FeCoPdNi (Pmmm)

The starting structure is that of Ni3Fe (Pm-3m), with 1/3 of the Ni replaced by Pd and 1/3 of the Ni replaced by Co in one ordered arrangement.

Method
The geometry is from PBE (VASP, 500 eV cutoff) under symmetry constraints. Single-point runs followed with r2SCAN (Quantum ESPRESSO) and PBE+D2 (Quantum ESPRESSO). Values from the machine-learned potential PET-OMat-S follow a separate relaxation.

Computing times, on virtual CPUs of a shared server
Method | k-points | One run
PBE (VASP) | 10×10×9 | not given
PBE+D2 (Quantum ESPRESSO) | 10×10×9 | 6.7 min on 2 CPUs
r2SCAN (Quantum ESPRESSO) | 10×10×9 | 16 min on 8 CPUs
PET-OMat-S | n/a | under 1 s on 1 CPU
One run is the wall time to compute the 4-atom cell from scratch, at fixed geometry with those k-points, plus any analysis of its bands, orbitals and charges, which differs between methods.

The density of states is a broadened average over interpolated bands, and can be 20% or more from the value at the Fermi level itself. The Fermi velocity is from interpolated bands, which at times puts it 10 to 20% too low. Bulk FeCoPdNi was computed with parallel spins. At its relaxed geometry under PBE, the lower of two antiparallel starts ends about 85 meV per magnetic atom higher, and no other order was tried.

Structure
Orthorhombic, Pmmm (No. 47), with a = 3.621 Å, b = 3.635 Å, c = 3.754 Å
Fe 1a (0, 0, 0)
Co 1f (1/2, 1/2, 0)
Ni 1d (1/2, 0, 1/2)
Pd 1g (0, 1/2, 1/2)

Properties
Property | PBE | PET-OMat-S | r2SCAN | PBE+D2
Formation energy (eV/atom) | −0.025 | −0.028 | n/a | n/a
Spin moment per atom (μB) | 1.40 | n/a | 1.53 | 1.43
Volume per atom (Å³) | 12.36 | 12.30 | n/a | n/a
Bulk modulus (GPa) | n/a | 179 | n/a | n/a
Density of states at E_F (states/eV per atom) | 0.72 | n/a | 0.59 | 0.78
Mean Fermi velocity (10⁵ m/s) | 3.4 | n/a | 3.9 | 3.3

It has no band gap in PBE. In Quantum ESPRESSO, PBE gives a density of states at E_F of 0.78 states/eV per atom.

Experiment
A sample of this composition has been made, with a cell that fits Fm-3m (Kitagawa, 2022).

Stability
At 0 K, PET-OMat-S finds no imaginary vibration in a supercell of 32 atoms.